Relaxed structures: Bi2OS2

In Bi2OS2, a fraction x of the Bi atoms was replaced by Sb. Every composition used one cell of 10 atoms with 4 of these sites, and the atoms and the lattice relaxed.

Bi2OS2 (C2/m), relaxed in r2SCAN (VASP):
{"group": "C2/m", "cell": {"a": 11.178, "b": 4.154, "c": 10.629, "beta": 100.98}, "sites": [["Bi", "4i", 0.1175, 0, 0.3848], ["Bi", "4i", 0.1972, 0, 0.8654], ["O", "4i", 0.2483, 0, 0.0704], ["S", "4i", 0.0907, 0.5, 0.2089], ["S", "4i", 0.1518, 0.5, 0.589]]}

Bi2OS2 (C2/m), relaxed in PBEsol (VASP):
{"group": "C2/m", "cell": {"a": 10.799, "b": 4.011, "c": 10.728, "beta": 103.61}, "sites": [["Bi", "4i", 0.1046, 0, 0.3857], ["Bi", "4i", 0.2072, 0, 0.8593], ["O", "4i", 0.2224, 0, 0.0653], ["S", "4i", 0.0674, 0.5, 0.2069], ["S", "4i", 0.1539, 0.5, 0.5932]]}

Bi2OS2 (C2/m), relaxed in WC (SIESTA):
{"group": "C2/m", "cell": {"a": 10.759, "b": 3.958, "c": 10.874, "beta": 104.68}, "sites": [["Bi", "4i", 0.0984, 0, 0.3872], ["Bi", "4i", 0.2118, 0, 0.8574], ["O", "4i", 0.205, 0, 0.0606], ["S", "4i", 0.0537, 0.5, 0.2055], ["S", "4i", 0.1548, 0.5, 0.5982]]}

Bi3SbO2S4 (Cm), relaxed in r2SCAN (VASP):
{"group": "Cm", "cell": {"a": 11.147, "b": 4.106, "c": 10.58, "beta": 101.46}, "sites": [["Bi", "2a", 0.115, 0, 0.3884], ["Bi", "2a", 0.1971, 0, 0.862], ["Bi", "2a", 0.3005, 0.5, 0.1369], ["O", "2a", 0.242, 0, 0.0697], ["O", "2a", 0.2574, 0.5, 0.9291], ["S", "2a", 0.0862, 0.5, 0.2097], ["S", "2a", 0.1627, 0.5, 0.5937], ["S", "2a", 0.3465, 0, 0.4136], ["S", "2a", 0.4092, 0, 0.7831], ["Sb", "2a", 0.3834, 0.5, 0.6138]]}

Bi3SbO2S4 (Cm), relaxed in PBEsol (VASP):
{"group": "Cm", "cell": {"a": 10.763, "b": 3.947, "c": 10.711, "beta": 104.39}, "sites": [["Bi", "2a", 0.1009, 0, 0.3906], ["Bi", "2a", 0.209, 0, 0.8559], ["Bi", "2a", 0.2879, 0.5, 0.1418], ["O", "2a", 0.2128, 0, 0.0616], ["O", "2a", 0.2852, 0.5, 0.9364], ["S", "2a", 0.0606, 0.5, 0.2087], ["S", "2a", 0.1673, 0.5, 0.5988], ["S", "2a", 0.3434, 0, 0.4096], ["S", "2a", 0.4352, 0, 0.7845], ["Sb", "2a", 0.3977, 0.5, 0.6121]]}

Bi3SbO2S4 (Cm), relaxed in WC (SIESTA):
{"group": "Cm", "cell": {"a": 10.736, "b": 3.922, "c": 10.801, "beta": 104.9}, "sites": [["Bi", "2a", 0.0961, 0, 0.3922], ["Bi", "2a", 0.2107, 0, 0.8547], ["Bi", "2a", 0.2862, 0.5, 0.1436], ["O", "2a", 0.2003, 0, 0.0589], ["O", "2a", 0.2974, 0.5, 0.9393], ["S", "2a", 0.0508, 0.5, 0.2076], ["S", "2a", 0.1686, 0.5, 0.6031], ["S", "2a", 0.3431, 0, 0.4045], ["S", "2a", 0.4448, 0, 0.7855], ["Sb", "2a", 0.4021, 0.5, 0.6107]]}

BiSbOS2 (Cm), relaxed in PBEsol (VASP):
{"group": "Cm", "cell": {"a": 10.754, "b": 4.027, "c": 10.328, "beta": 103.4}, "sites": [["Bi", "2a", 0.3016, 0.5, 0.1423], ["Bi", "2a", 0.3985, 0.5, 0.6213], ["O", "2a", 0.2363, 0, 0.0623], ["O", "2a", 0.2566, 0.5, 0.923], ["S", "2a", 0.0782, 0.5, 0.2078], ["S", "2a", 0.153, 0.5, 0.5839], ["S", "2a", 0.3412, 0, 0.4057], ["S", "2a", 0.4208, 0, 0.8045], ["Sb", "2a", 0.1098, 0, 0.3877], ["Sb", "2a", 0.204, 0, 0.8614]]}

BiSbOS2 (Cm), relaxed in WC (SIESTA):
{"group": "Cm", "cell": {"a": 10.686, "b": 4.0, "c": 10.436, "beta": 104.34}, "sites": [["Bi", "2a", 0.2978, 0.5, 0.1455], ["Bi", "2a", 0.4056, 0.5, 0.6206], ["O", "2a", 0.2195, 0, 0.0593], ["O", "2a", 0.2739, 0.5, 0.9253], ["S", "2a", 0.0645, 0.5, 0.2065], ["S", "2a", 0.1532, 0.5, 0.5886], ["S", "2a", 0.339, 0, 0.4011], ["S", "2a", 0.4344, 0, 0.8059], ["Sb", "2a", 0.1032, 0, 0.3888], ["Sb", "2a", 0.2088, 0, 0.8583]]}

BiSb3O2S4 (Cm), relaxed in r2SCAN (VASP):
{"group": "Cm", "cell": {"a": 11.183, "b": 4.069, "c": 10.338, "beta": 101.32}, "sites": [["Bi", "2a", 0.1924, 0, 0.861], ["O", "2a", 0.2473, 0.5, 0.9348], ["O", "2a", 0.2538, 0, 0.0759], ["S", "2a", 0.1013, 0.5, 0.2099], ["S", "2a", 0.1599, 0.5, 0.5902], ["S", "2a", 0.3401, 0, 0.4151], ["S", "2a", 0.4044, 0, 0.7888], ["Sb", "2a", 0.1189, 0, 0.3828], ["Sb", "2a", 0.3017, 0.5, 0.1313], ["Sb", "2a", 0.3802, 0.5, 0.6101]]}

BiSb3O2S4 (Cm), relaxed in PBEsol (VASP):
{"group": "Cm", "cell": {"a": 10.737, "b": 3.975, "c": 10.302, "beta": 103.7}, "sites": [["Bi", "2a", 0.2003, 0, 0.8553], ["O", "2a", 0.2363, 0, 0.0764], ["O", "2a", 0.2696, 0.5, 0.9388], ["S", "2a", 0.0792, 0.5, 0.2057], ["S", "2a", 0.1602, 0.5, 0.5924], ["S", "2a", 0.3378, 0, 0.4108], ["S", "2a", 0.4255, 0, 0.7903], ["Sb", "2a", 0.1037, 0, 0.3818], ["Sb", "2a", 0.2955, 0.5, 0.1407], ["Sb", "2a", 0.3918, 0.5, 0.6078]]}

BiSb3O2S4 (Cm), relaxed in WC (SIESTA):
{"group": "Cm", "cell": {"a": 10.68, "b": 3.939, "c": 10.434, "beta": 104.71}, "sites": [["Bi", "2a", 0.2048, 0, 0.8525], ["O", "2a", 0.2185, 0, 0.073], ["O", "2a", 0.2875, 0.5, 0.9428], ["S", "2a", 0.0656, 0.5, 0.2051], ["S", "2a", 0.1629, 0.5, 0.5977], ["S", "2a", 0.3355, 0, 0.4058], ["S", "2a", 0.4395, 0, 0.7909], ["Sb", "2a", 0.0965, 0, 0.3828], ["Sb", "2a", 0.2908, 0.5, 0.1435], ["Sb", "2a", 0.3984, 0.5, 0.606]]}

Sb2OS2 (C2/m), relaxed in r2SCAN (VASP):
{"group": "C2/m", "cell": {"a": 11.23, "b": 4.051, "c": 10.244, "beta": 101.41}, "sites": [["O", "4i", 0.2396, 0.5, 0.9309], ["S", "4i", 0.1054, 0.5, 0.2047], ["S", "4i", 0.1579, 0.5, 0.584], ["Sb", "4i", 0.1214, 0, 0.3843], ["Sb", "4i", 0.196, 0, 0.8697]]}

Sb2OS2 (C2/m), relaxed in PBEsol (VASP):
{"group": "C2/m", "cell": {"a": 10.754, "b": 4.008, "c": 10.066, "beta": 102.86}, "sites": [["O", "4i", 0.2493, 0.5, 0.9294], ["S", "4i", 0.088, 0.5, 0.2012], ["S", "4i", 0.1571, 0.5, 0.5877], ["Sb", "4i", 0.1096, 0, 0.3843], ["Sb", "4i", 0.1988, 0, 0.862]]}

Sb2OS2 (C2/m), relaxed in WC (SIESTA):
{"group": "C2/m", "cell": {"a": 10.664, "b": 4.015, "c": 10.099, "beta": 103.7}, "sites": [["O", "4i", 0.2376, 0, 0.071], ["S", "4i", 0.0763, 0.5, 0.1991], ["S", "4i", 0.1576, 0.5, 0.5916], ["Sb", "4i", 0.1033, 0, 0.384], ["Sb", "4i", 0.2011, 0, 0.8575]]}
